RbK2FeF6 (P21/c)

The starting structure is that of Rb2KInF6 (P21/c), with In replaced by Fe, Rb replaced by K, and K replaced by Rb.

Method
VASP relaxed the atoms and the lattice in PBE+U, with PBE PAW potentials (F, K_sv, Fe_pv, Rb_sv), a 520 eV cutoff, Gaussian smearing of 0.05 eV, U = 5.3 eV on Fe d and 5×4×3 k-points along the computed cell's own vectors. r2SCAN was run once at that geometry, with no U, from the same starting spins. The spins are collinear and spin–orbit coupling is left out, so no moment has an orbital part. An atom's moment is the part within a sphere round it, so the atoms' moments needn't add up to the cell's. In a test, such moments on V to Ni lay typically 0.2 to 0.4 μB from measured ordered moments. In a test, a search of spin orders like the one below ended with antiparallel spins for three in four known antiferromagnets, and with parallel ones for seven in eight ferromagnets.

Computing times, on virtual CPUs of a shared Intel Xeon server
Method | k-points | Work | Runs | Total CPU time
PBE+U (VASP) | 5×4×3 | 1 cell of 20 atoms, relaxed | 3 | 2.6 h
r2SCAN (VASP) | 5×4×3 | 1 cell of 20 atoms, fixed geometry | 1 | 2.2 h
A total includes any relaxation, mostly from another method's geometry, and further runs for band edges, spin states, other properties or references, whose cells and meshes can differ.

The PBE+U formation energy is against the pure elements, each relaxed by the same method but with no U on Fe. It includes the fitted corrections of Wang et al. (2021) that the Materials Project uses: −0.462 eV for each F and −2.256 eV for each Fe. In a test on known compounds, such values lay typically 0.05 eV per atom from measured enthalpies, and over 0.18 in one case of ten. It doesn't show whether the crystal is stable against other compounds.

Results
Net spin moment of the 20-atom cell: PBE+U gives 10.00 μB, r2SCAN gives 10.00 μB
Formation energy: PBE+U gives −2.947 eV/atom
Volume: PBE+U gives 18.28 Å³ per atom

In PBE+U the state given has parallel spins, and a gap at the computed k-points. Its spins started with sizes of 5 μB on Fe. The crystal was first relaxed from a start with parallel spins, and one other pattern of signs was then tried at that geometry. The first state is the one given. The other had antiparallel spins that cancel, and lay within 1 meV per atom of Fe of it, above or below. So small a difference leaves the true order open. The relaxation kept the symmetry of the atoms and their starting spins. Any distortions of under 0.02 Å were then averaged out.

Structure
The crystal is monoclinic, P21/c (No. 14), with a = 6.265 Å, b = 6.527 Å, c = 10.904 Å, β = 124.9°. These and the sites are of the conventional cell, and the computed one has 20 atoms.

Element | Site | Position | Spin moment in PBE+U (μB) | Spin moment in r2SCAN (μB)
F | 4e | 0.7947, 0.1661, 0.0475 | 0.08 | 0.10
F | 4e | 0.3142, 0.0582, 0.2015 | 0.08 | 0.10
F | 4e | 0.0759, 0.2542, 0.4245 | 0.08 | 0.10
K | 4e | 0.2366, 0.4488, 0.2538 | 0.00 | 0.00
Fe | 2a | 0, 0, 0 | 4.43 | 4.29
Rb | 2d | 1/2, 0, 1/2 | 0.00 | 0.00